Relaxed structures: PtSi

Biaxial strain was applied to PtSi in the (100) plane. Positive strain is tensile. The atoms and the rest of the lattice relaxed, so that the only stress is the imposed one.

PtSi (Pnma), +1% biaxial strain in the (100) plane, relaxed in PBEsol (VASP):
{"group": "Pnma", "cell": {"a": 5.52, "b": 3.646, "c": 5.982}, "sites": [["Pt", "4c", 0.0032, 0.75, 0.1923], ["Si", "4c", 0.1781, 0.25, 0.4147]]}

PtSi (Pnma), +2% biaxial strain in the (100) plane, relaxed in PBEsol (VASP):
{"group": "Pnma", "cell": {"a": 5.476, "b": 3.682, "c": 6.041}, "sites": [["Pt", "4c", 0.0042, 0.75, 0.1926], ["Si", "4c", 0.179, 0.25, 0.4137]]}
